Computed properties of In2B2N3P (Imm2)

In2B2N3P was modelled from Al2B2N3As (Imm2; itself made from BN by substitution) by replacing Al by In, then replacing As by P.

Method
Structure relaxed by r2SCAN in the program VASP. Also run on that structure: the hybrid HSE06 (VASP). Relaxed separately: PBEsol (VASP).

Computing times, on virtual CPUs of a shared Intel Xeon server
Method | k-points | One run
r2SCAN (VASP) | 12×12×12 | 4.5 min on 4 CPUs
PBEsol (VASP) | 12×12×12 | 4.4 min on 2 CPUs
MS2 (VASP) | 12×12×12 | 11 min on 2 CPUs
SCAN0 (VASP) | 5×5×5 | 24 min on 16 CPUs
HSE06 (VASP) | 7×7×7 | 85 min on 16 CPUs
One run is the wall time to compute the 8-atom cell from scratch, at fixed geometry with those k-points, plus any analysis of its bands, orbitals and charges, which differs between methods. Semilocal runs correct the energies, forces and stresses of SCAN0 (VASP) for a coarse k-mesh, and a single run's time leaves them out.

A machine-learned potential finds that this structure, once disturbed, distorts and gains at least 79 meV per atom. The formation energy's elemental references include orthorhombic P.

Structure
The crystal is orthorhombic (Imm2). Its primitive cell in fractional coordinates:
a, b, c = 3.205, 6.765, 6.013 Å; α, β, γ = 55.77°, 105.46°, 90°
B 0.5 0.7425 0
B 0 0.077 0
N 0 0.8718 0
N 0.3406 0.835 0.6813
N 0.6594 0.5162 0.3187
In 0.7473 0.1163 0.4946
In 0.2527 0.611 0.5054
P 0.5 0.2302 0

In has 4 N at 2.23 to 2.38 and 1 P at 2.50 Å.

Properties
Property | r2SCAN | HSE06 | PBEsol
Band gap (eV) | 0.33 | 0.97 | 0.00
Formation energy (eV/atom) | −0.039 | n/a | 0.002
Volume per atom (Å³) | 12.75 | n/a | 12.58
Harmonic-mean electron mass (m_e) | 0.189 | n/a | n/a
Harmonic-mean hole mass (m_e) | 0.29 | n/a | n/a

In r2SCAN the gap is direct; the valence edge is mainly N p; the conduction edge is mainly In s and N s. SCAN0 typically makes a semiconductor's gap 0.7 eV too wide. The hybrid SCAN0 in the program VASP disagrees on the band gap, giving 1.83 eV.

Stability
At 0 K, the machine-learned potential PET-OMat-S finds it unstable, with imaginary vibration at the zone centre (down to 367i cm⁻¹).